Crystal record: IrNiSi4 (R-3m)

IrNiSi4 was built from CoNiSi4 (R-3m; itself made from CoSi2 by substitution) by replacing Co by Ir.

Method
The geometry is from PBEsol (420 eV cutoff) under symmetry constraints. Values from the machine-learned potential MACE-MPA-0 and r2SCAN+rVV10 follow a separate relaxation.

Computing times, on virtual CPUs of a shared Intel Xeon (Granite Rapids) server
Method | k-points | One run
PBEsol | 11×11×11 | 67 s on 1 CPU
r2SCAN+rVV10 | 11×11×11 | 2.1 min on 1 CPU
MACE-MPA-0 | n/a | under 1 s on 1 CPU
One run is the wall time to compute the 6-atom cell from scratch, at fixed geometry with those k-points, plus any analysis of its bands, orbitals and charges, which differs between methods.

The density of states is a broadened average over interpolated bands, and can be 20% or more from the value at the Fermi level itself. The properties listed below are for a state with no moment on Ni.

Properties
Property | Method and value
Formation energy (eV/atom) | PBEsol gives −0.505, MACE-MPA-0 gives −0.425, r2SCAN+rVV10 gives −0.442
Volume per atom (Å³) | PBEsol gives 14.16, MACE-MPA-0 gives 14.55, r2SCAN+rVV10 gives 14.09
Bulk modulus (GPa) | MACE-MPA-0 gives 169
Density of states at E_F (states/eV per atom) | PBEsol gives 0.22, r2SCAN+rVV10 gives 0.18

It has no band gap in PBEsol.

Stability
At 0 K, MACE-MPA-0 finds no imaginary vibration in a supercell of 48 atoms.

Structure
The crystal is trigonal (R-3m). Its primitive cell in POSCAR format:
IrNiSi4
1.0
1.9579 3.3912 0
-1.9579 3.3912 0
0 -2.2608 6.3997
Si Ir Ni
4 1 1
Direct
0.1214 0.1214 0.3641
0.3723 0.3723 0.1168
0.6277 0.6277 0.8832
0.8786 0.8786 0.6359
0.5 0.5 0.5
0 0 0